Relaxed structures: YTl2BiS4

One point defect at a time was put into YTl2BiS4: Bi-on-Tl antisite (site 1 of 2); S-on-Bi antisite. The perfect cell has 32 atoms. Its lattice was held, and the atoms relaxed.

YTl2BiS4 (P2/m), relaxed in r2SCAN+rVV10:
{"group": "P2/m", "cell": {"a": 7.036, "b": 4.038, "c": 7.758, "beta": 107.41}, "sites": [["Bi", "1g", 0.5, 0, 0.5], ["S", "2m", 0.2275, 0, 0.7028], ["S", "2n", 0.2564, 0.5, 0.2921], ["Tl", "1a", 0, 0, 0], ["Tl", "1e", 0.5, 0.5, 0], ["Y", "1f", 0, 0.5, 0.5]]}

A neutral Bi-on-Tl antisite (site 1 of 2) in YTl2BiS4 (P2/m), 32-atom cell, relaxed in r2SCAN:
{"group": "C2/m", "cell": {"a": 14.155, "b": 16.256, "c": 8.835, "beta": 122.45}, "sites": [["Bi", "2a", 0, 0, 0], ["Bi", "2c", 0, 0, 0.5], ["Bi", "2d", 0, 0.5, 0.5], ["Bi", "4h", 0, 0.2514, 0.5], ["S", "4i", 0.2377, 0, 0.6982], ["S", "4i", 0.239, 0.5, 0.7097], ["S", "8j", 0.0177, 0.1175, 0.2773], ["S", "8j", 0.0183, 0.3728, 0.2984], ["S", "8j", 0.2359, 0.2485, 0.6983], ["Tl", "2b", 0, 0.5, 0], ["Tl", "4g", 0, 0.2507, 0], ["Tl", "8j", 0.2477, 0.1244, 0.9981], ["Y", "8j", 0.2494, 0.1249, 0.4958]]}

A neutral Bi-on-Tl antisite (site 1 of 2) in YTl2BiS4 (P2/m), 32-atom cell, relaxed in PBEsol:
{"group": "C2/m", "cell": {"a": 13.999, "b": 16.067, "c": 8.68, "beta": 122.69}, "sites": [["Bi", "2a", 0, 0, 0], ["Bi", "2c", 0, 0, 0.5], ["Bi", "2d", 0, 0.5, 0.5], ["Bi", "4h", 0, 0.25, 0.5], ["S", "4i", 0.239, 0, 0.7017], ["S", "4i", 0.2436, 0.5, 0.7167], ["S", "8j", 0.0162, 0.118, 0.2733], ["S", "8j", 0.0174, 0.373, 0.294], ["S", "8j", 0.2377, 0.2484, 0.7019], ["Tl", "2b", 0, 0.5, 0], ["Tl", "4g", 0, 0.2518, 0], ["Tl", "8j", 0.2495, 0.1249, 0.9991], ["Y", "8j", 0.2499, 0.1249, 0.4963]]}

A neutral Bi-on-Tl antisite (site 1 of 2) in YTl2BiS4 (P2/m), 32-atom cell, relaxed in r2SCAN+rVV10:
{"group": "C2/m", "cell": {"a": 14.071, "b": 16.153, "c": 8.777, "beta": 122.49}, "sites": [["Bi", "2a", 0, 0, 0], ["Bi", "2c", 0, 0, 0.5], ["Bi", "2d", 0, 0.5, 0.5], ["Bi", "4h", 0, 0.2507, 0.5], ["S", "4i", 0.2383, 0, 0.7003], ["S", "4i", 0.2402, 0.5, 0.712], ["S", "8j", 0.017, 0.1179, 0.2759], ["S", "8j", 0.0176, 0.3728, 0.2962], ["S", "8j", 0.2367, 0.2485, 0.7004], ["Tl", "2b", 0, 0.5, 0], ["Tl", "4g", 0, 0.2513, 0], ["Tl", "8j", 0.2486, 0.1247, 0.9987], ["Y", "8j", 0.2497, 0.1249, 0.4963]]}

A neutral S-on-Bi antisite in YTl2BiS4 (P2/m), 32-atom cell, relaxed in r2SCAN:
32
Lattice="4.7383 0 7.4573 -7.0774 8.1282 -0.0018 -7.0774 -8.1282 -0.0018" pbc="T T T"
Tl -10.617 -2.006 0.072
Tl -10.617 2.016 0.072
Tl -7.115 0.005 0.199
S -9.291 0.005 2.12
S -2.228 -4.008 2.248
S -5.899 -1.954 2.213
S -5.899 1.964 2.213
S -2.228 4.018 2.248
S -5.961 -6.455 2.284
S -5.961 6.465 2.284
S -2.366 0.005 2.356
S 1.851 0.005 3.273
Y -8.248 -2.02 3.709
Bi -4.804 0.005 3.687
Y -8.248 2.03 3.709
Bi -4.553 -4.085 3.809
Bi -4.553 4.095 3.809
Y -1.231 -1.985 3.876
Y -1.231 1.995 3.876
S -7.058 -4.078 5.201
S -7.058 4.088 5.201
S -3.414 -5.997 5.27
S -7.196 0.005 5.283
S -3.414 6.007 5.27
S -3.523 -2.179 5.357
S -3.523 2.189 5.357
S -0.352 0.005 5.536
Tl 4.507 0.005 7.153
Tl -2.22 -4.162 7.296
Tl -2.22 4.172 7.296
Tl 1.23 -2.006 7.4
Tl 1.23 2.016 7.4

A neutral S-on-Bi antisite in YTl2BiS4 (P2/m), 32-atom cell, relaxed in PBEsol:
32
Lattice="4.6865 0 7.3065 -6.9997 8.0333 -0.0019 -6.9997 -8.0333 -0.0019" pbc="T T T"
Tl -10.514 -1.992 0.062
Tl -10.514 2.002 0.062
Tl -7.052 0.005 0.153
S -5.848 -1.961 2.129
S -9.229 0.005 2.062
S -5.848 1.971 2.129
S -2.206 -3.959 2.169
S -2.206 3.969 2.169
S -5.845 -6.373 2.272
S -2.309 0.005 2.259
S -5.845 6.383 2.272
S 1.927 0.005 3.296
Y -8.167 -1.995 3.627
Bi -4.74 0.005 3.616
Y -8.167 2.005 3.627
Bi -4.535 -4.043 3.704
Bi -4.535 4.053 3.704
Y -1.216 -1.965 3.794
Y -1.216 1.975 3.794
S -6.997 -4.018 5.117
S -6.997 4.028 5.117
S -3.402 -5.98 5.163
S -7.096 0.005 5.18
S -3.402 5.99 5.163
S -3.48 -2.126 5.274
S -3.48 2.136 5.274
S -0.311 0.005 5.42
Tl 4.497 0.005 7.058
Tl -2.224 -4.134 7.165
Tl -2.224 4.143 7.165
Tl 1.214 -1.981 7.253
Tl 1.214 1.991 7.253

A neutral S-on-Bi antisite in YTl2BiS4 (P2/m), 32-atom cell, relaxed in r2SCAN+rVV10:
32
Lattice="4.7116 0 7.405 -7.0357 8.0767 -0.0029 -7.0357 -8.0767 -0.0029" pbc="T T T"
Tl -10.565 -2.002 0.062
Tl -10.565 2.012 0.062
Tl -7.093 0.005 0.167
S -9.254 0.005 2.091
S -2.208 -3.98 2.211
S -5.867 -1.948 2.172
S -5.867 1.958 2.172
S -2.208 3.99 2.211
S -5.907 -6.408 2.27
S -2.34 0.005 2.319
S -5.907 6.418 2.27
S 1.872 0.005 3.276
Y -8.203 -2.006 3.676
Bi -4.77 0.005 3.663
Y -8.203 2.016 3.676
Bi -4.54 -4.063 3.77
Y -1.217 -1.974 3.849
Y -1.217 1.984 3.849
Bi -4.54 4.073 3.77
S -3.407 -5.979 5.229
S -7.014 -4.045 5.173
S -7.014 4.055 5.173
S -3.407 5.989 5.229
S -3.501 -2.16 5.333
S -7.144 0.005 5.252
S -3.501 2.169 5.333
S -0.338 0.005 5.509
Tl 4.485 0.005 7.131
Tl -2.212 -4.15 7.272
Tl -2.212 4.16 7.272
Tl 1.228 -1.993 7.355
Tl 1.228 2.003 7.355
